Relaxed structures: Hf2Zr3O10

In Hf2Zr3O10, every O atom was replaced by S or Se. Each began in the structure of Hf2Zr3O10, and the atoms and the lattice relaxed within its symmetry.

Hf2Zr3O10 (R-3m), unstable to distortion according to a learned potential, relaxed in r2SCAN (VASP):
{"group": "R-3m", "cell": {"a": 3.583, "c": 43.874}, "sites": [["Hf", "6c", 0, 0, 0.3998], ["O", "6c", 0, 0, 0.0503], ["O", "6c", 0, 0, 0.1498], ["O", "6c", 0, 0, 0.2506], ["O", "6c", 0, 0, 0.3503], ["O", "6c", 0, 0, 0.4493], ["Zr", "3a", 0, 0, 0], ["Zr", "6c", 0, 0, 0.2004]]}

Hf2Zr3Se10 (R-3m), relaxed in r2SCAN (VASP):
{"group": "R-3m", "cell": {"a": 5.001, "c": 46.298}, "sites": [["Hf", "6c", 0, 0, 0.4], ["Se", "6c", 0, 0, 0.0582], ["Se", "6c", 0, 0, 0.1422], ["Se", "6c", 0, 0, 0.2584], ["Se", "6c", 0, 0, 0.3428], ["Se", "6c", 0, 0, 0.457], ["Zr", "3a", 0, 0, 0], ["Zr", "6c", 0, 0, 0.2003]]}
